Relaxed structures: Ge3Si5C4

In Ge3Si5C4, a fraction x of the Ge atoms was replaced by Sn. Every composition used one cell of 12 atoms with 3 of these sites, and the atoms and the lattice relaxed.

Ge3Si5C4 (Pm), unstable to distortion according to a learned potential, relaxed in PBEsol (CP2K):
{"group": "Pm", "cell": {"a": 4.909, "b": 2.96, "c": 11.295, "beta": 93.0}, "sites": [["C", "1a", 0.7963, 0, 0.1939], ["C", "1b", 0.1967, 0.5, 0.3107], ["C", "1b", 0.2509, 0.5, 0.6266], ["C", "1b", 0.9715, 0.5, 0.2118], ["Ge", "1a", 0.4651, 0, 0.3052], ["Ge", "1b", 0.1041, 0.5, 0.8078], ["Ge", "1b", 0.1632, 0.5, 0.0452], ["Si", "1a", 0.4687, 0, 0.6529], ["Si", "1a", 0.5877, 0, 0.0435], ["Si", "1a", 0.689, 0, 0.8403], ["Si", "1a", 0.722, 0, 0.4878], ["Si", "1b", 0.0847, 0.5, 0.4741]]}

SnGe2Si5C4 (Pm), unstable to distortion according to a learned potential, relaxed in r2SCAN (VASP):
{"group": "Pm", "cell": {"a": 5.007, "b": 2.974, "c": 11.383, "beta": 92.01}, "sites": [["C", "1a", 0.7958, 0, 0.2055], ["C", "1b", 0.1944, 0.5, 0.3195], ["C", "1b", 0.2398, 0.5, 0.6283], ["C", "1b", 0.9672, 0.5, 0.226], ["Ge", "1a", 0.4565, 0, 0.3092], ["Ge", "1b", 0.0731, 0.5, 0.7934], ["Si", "1a", 0.4546, 0, 0.6487], ["Si", "1a", 0.6696, 0, 0.0378], ["Si", "1a", 0.6904, 0, 0.8263], ["Si", "1a", 0.7134, 0, 0.4864], ["Si", "1b", 0.0676, 0.5, 0.4788], ["Sn", "1b", 0.1777, 0.5, 0.0402]]}

SnGe2Si5C4 (Pm), unstable to distortion according to a learned potential, relaxed in PBE (VASP):
{"group": "Pm", "cell": {"a": 5.054, "b": 2.968, "c": 11.46, "beta": 92.46}, "sites": [["C", "1a", 0.7984, 0, 0.2056], ["C", "1b", 0.1886, 0.5, 0.3185], ["C", "1b", 0.2412, 0.5, 0.628], ["C", "1b", 0.9597, 0.5, 0.2283], ["Ge", "1a", 0.452, 0, 0.3076], ["Ge", "1b", 0.0788, 0.5, 0.7935], ["Si", "1a", 0.4574, 0, 0.6486], ["Si", "1a", 0.6714, 0, 0.038], ["Si", "1a", 0.6908, 0, 0.8274], ["Si", "1a", 0.7115, 0, 0.4858], ["Si", "1b", 0.07, 0.5, 0.4784], ["Sn", "1b", 0.1803, 0.5, 0.0402]]}

SnGe2Si5C4 (Pm), unstable to distortion according to a learned potential, relaxed in PBEsol (CP2K):
{"group": "Pm", "cell": {"a": 5.063, "b": 2.955, "c": 11.451, "beta": 92.69}, "sites": [["C", "1a", 0.7994, 0, 0.2053], ["C", "1b", 0.1847, 0.5, 0.32], ["C", "1b", 0.2419, 0.5, 0.6274], ["C", "1b", 0.9555, 0.5, 0.2299], ["Ge", "1a", 0.4497, 0, 0.3072], ["Ge", "1b", 0.0793, 0.5, 0.7934], ["Si", "1a", 0.4583, 0, 0.6479], ["Si", "1a", 0.6765, 0, 0.0372], ["Si", "1a", 0.6898, 0, 0.8269], ["Si", "1a", 0.7106, 0, 0.4856], ["Si", "1b", 0.0685, 0.5, 0.4786], ["Sn", "1b", 0.1859, 0.5, 0.0406]]}

Sn2GeSi5C4 (Pm), unstable to distortion according to a learned potential, relaxed in PBE (VASP):
{"group": "Pm", "cell": {"a": 5.266, "b": 3.032, "c": 11.493, "beta": 95.7}, "sites": [["C", "1a", 0.8101, 0, 0.1867], ["C", "1b", 0.1676, 0.5, 0.3145], ["C", "1b", 0.2981, 0.5, 0.6052], ["C", "1b", 0.9736, 0.5, 0.2089], ["Ge", "1b", 0.1681, 0.5, 0.0523], ["Si", "1a", 0.4796, 0, 0.6469], ["Si", "1a", 0.5615, 0, 0.0521], ["Si", "1a", 0.6365, 0, 0.8485], ["Si", "1a", 0.7596, 0, 0.5027], ["Si", "1b", 0.0827, 0.5, 0.47], ["Sn", "1a", 0.4718, 0, 0.3096], ["Sn", "1b", 0.0908, 0.5, 0.8025]]}

Sn2GeSi5C4 (Pm), unstable to distortion according to a learned potential, relaxed in PBEsol (CP2K):
{"group": "Pm", "cell": {"a": 5.272, "b": 3.019, "c": 11.495, "beta": 96.0}, "sites": [["C", "1a", 0.812, 0, 0.1864], ["C", "1b", 0.1646, 0.5, 0.3156], ["C", "1b", 0.3016, 0.5, 0.6045], ["C", "1b", 0.9712, 0.5, 0.2096], ["Ge", "1b", 0.1668, 0.5, 0.0508], ["Si", "1a", 0.4826, 0, 0.6472], ["Si", "1a", 0.5625, 0, 0.052], ["Si", "1a", 0.633, 0, 0.8491], ["Si", "1a", 0.7624, 0, 0.5042], ["Si", "1b", 0.0833, 0.5, 0.4703], ["Sn", "1a", 0.4727, 0, 0.3108], ["Sn", "1b", 0.0873, 0.5, 0.7994]]}

Sn3Si5C4 (Pm), unstable to distortion according to a learned potential, relaxed in PBE (VASP):
{"group": "Pm", "cell": {"a": 5.917, "b": 2.904, "c": 11.71, "beta": 102.03}, "sites": [["C", "1a", 0.8525, 0, 0.1751], ["C", "1b", 0.0873, 0.5, 0.3398], ["C", "1b", 0.2718, 0.5, 0.6125], ["C", "1b", 0.9221, 0.5, 0.2295], ["Si", "1a", 0.4632, 0, 0.6407], ["Si", "1a", 0.6544, 0, 0.0271], ["Si", "1a", 0.715, 0, 0.5062], ["Si", "1a", 0.7246, 0, 0.8277], ["Si", "1b", 0.0261, 0.5, 0.4864], ["Sn", "1a", 0.388, 0, 0.311], ["Sn", "1b", 0.1314, 0.5, 0.7901], ["Sn", "1b", 0.2637, 0.5, 0.054]]}

Sn3Si5C4 (Pm), unstable to distortion according to a learned potential, relaxed in PBEsol (CP2K):
{"group": "Pm", "cell": {"a": 5.884, "b": 2.892, "c": 11.753, "beta": 101.81}, "sites": [["C", "1a", 0.8502, 0, 0.1765], ["C", "1b", 0.0864, 0.5, 0.3401], ["C", "1b", 0.2744, 0.5, 0.6115], ["C", "1b", 0.921, 0.5, 0.2305], ["Si", "1a", 0.4656, 0, 0.6405], ["Si", "1a", 0.6539, 0, 0.0283], ["Si", "1a", 0.7176, 0, 0.5072], ["Si", "1a", 0.7177, 0, 0.8283], ["Si", "1b", 0.0292, 0.5, 0.4868], ["Sn", "1a", 0.4014, 0, 0.3088], ["Sn", "1b", 0.1282, 0.5, 0.7894], ["Sn", "1b", 0.2545, 0.5, 0.0521]]}
